Relaxed structures: ScPt5P

In ScPt5P, every Sc atom was replaced by Mg or Ti. Each began in the structure of ScPt5P, and the atoms and the lattice relaxed within its symmetry.

ScPt5P (P4/mmm), relaxed in optB88-vdW (VASP):
{"group": "P4/mmm", "cell": {"a": 4.005, "c": 6.972}, "sites": [["P", "1d", 0.5, 0.5, 0.5], ["Pt", "1c", 0.5, 0.5, 0], ["Pt", "4i", 0, 0.5, 0.2902], ["Sc", "1a", 0, 0, 0]]}

ScPt5P (P4/mmm), relaxed in OFR2 (VASP):
{"group": "P4/mmm", "cell": {"a": 3.956, "c": 6.894}, "sites": [["P", "1d", 0.5, 0.5, 0.5], ["Pt", "1c", 0.5, 0.5, 0], ["Pt", "4i", 0, 0.5, 0.291], ["Sc", "1a", 0, 0, 0]]}

ScPt5P (P4/mmm), relaxed in r2SCAN+rVV10 (VASP):
{"group": "P4/mmm", "cell": {"a": 3.96, "c": 6.907}, "sites": [["P", "1d", 0.5, 0.5, 0.5], ["Pt", "1c", 0.5, 0.5, 0], ["Pt", "4i", 0, 0.5, 0.2921], ["Sc", "1a", 0, 0, 0]]}

MgPt5P (P4/mmm), relaxed in optB88-vdW (VASP):
{"group": "P4/mmm", "cell": {"a": 3.947, "c": 7.031}, "sites": [["Mg", "1a", 0, 0, 0], ["P", "1d", 0.5, 0.5, 0.5], ["Pt", "1c", 0.5, 0.5, 0], ["Pt", "4i", 0, 0.5, 0.2904]]}

MgPt5P (P4/mmm), relaxed in OFR2 (VASP):
{"group": "P4/mmm", "cell": {"a": 3.898, "c": 6.935}, "sites": [["Mg", "1a", 0, 0, 0], ["P", "1d", 0.5, 0.5, 0.5], ["Pt", "1c", 0.5, 0.5, 0], ["Pt", "4i", 0, 0.5, 0.2908]]}

MgPt5P (P4/mmm), relaxed in r2SCAN+rVV10 (VASP):
{"group": "P4/mmm", "cell": {"a": 3.902, "c": 6.946}, "sites": [["Mg", "1a", 0, 0, 0], ["P", "1d", 0.5, 0.5, 0.5], ["Pt", "1c", 0.5, 0.5, 0], ["Pt", "4i", 0, 0.5, 0.2917]]}

TiPt5P (P4/mmm), relaxed in optB88-vdW (VASP):
{"group": "P4/mmm", "cell": {"a": 3.968, "c": 6.957}, "sites": [["P", "1d", 0.5, 0.5, 0.5], ["Pt", "1c", 0.5, 0.5, 0], ["Pt", "4i", 0, 0.5, 0.2849], ["Ti", "1a", 0, 0, 0]]}

TiPt5P (P4/mmm), relaxed in r2SCAN+rVV10 (VASP):
{"group": "P4/mmm", "cell": {"a": 3.925, "c": 6.873}, "sites": [["P", "1d", 0.5, 0.5, 0.5], ["Pt", "1c", 0.5, 0.5, 0], ["Pt", "4i", 0, 0.5, 0.2872], ["Ti", "1a", 0, 0, 0]]}

TiPt5P (P4/mmm), held on the lattice of ScPt5P, relaxed in r2SCAN (our DFT code):
{"group": "P4/mmm", "cell": {"a": 3.965, "c": 6.919}, "sites": [["P", "1d", 0.5, 0.5, 0.5], ["Pt", "1c", 0.5, 0.5, 0], ["Pt", "4i", 0, 0.5, 0.2864], ["Ti", "1a", 0, 0, 0]]}

TiPt5P (P4/mmm), held on the lattice of ScPt5P, relaxed in PBEsol (our DFT code):
{"group": "P4/mmm", "cell": {"a": 3.946, "c": 6.869}, "sites": [["P", "1d", 0.5, 0.5, 0.5], ["Pt", "1c", 0.5, 0.5, 0], ["Pt", "4i", 0, 0.5, 0.2865], ["Ti", "1a", 0, 0, 0]]}

TiPt5P (P4/mmm), held on the lattice of ScPt5P, relaxed in optB88-vdW (VASP):
{"group": "P4/mmm", "cell": {"a": 4.005, "c": 6.972}, "sites": [["P", "1d", 0.5, 0.5, 0.5], ["Pt", "1c", 0.5, 0.5, 0], ["Pt", "4i", 0, 0.5, 0.2841], ["Ti", "1a", 0, 0, 0]]}

TiPt5P (P4/mmm), held on the lattice of ScPt5P, relaxed in OFR2 (VASP):
{"group": "P4/mmm", "cell": {"a": 3.956, "c": 6.894}, "sites": [["P", "1d", 0.5, 0.5, 0.5], ["Pt", "1c", 0.5, 0.5, 0], ["Pt", "4i", 0, 0.5, 0.285], ["Ti", "1a", 0, 0, 0]]}

TiPt5P (P4/mmm), held on the lattice of ScPt5P, relaxed in r2SCAN+rVV10 (VASP):
{"group": "P4/mmm", "cell": {"a": 3.96, "c": 6.908}, "sites": [["P", "1d", 0.5, 0.5, 0.5], ["Pt", "1c", 0.5, 0.5, 0], ["Pt", "4i", 0, 0.5, 0.2866], ["Ti", "1a", 0, 0, 0]]}

TiPt5P (P4/mmm), held on the lattice of ScPt5P, relaxed in HSE06 (our DFT code):
{"group": "P4/mmm", "cell": {"a": 3.953, "c": 6.897}, "sites": [["P", "1d", 0.5, 0.5, 0.5], ["Pt", "1c", 0.5, 0.5, 0], ["Pt", "4i", 0, 0.5, 0.2883], ["Ti", "1a", 0, 0, 0]]}
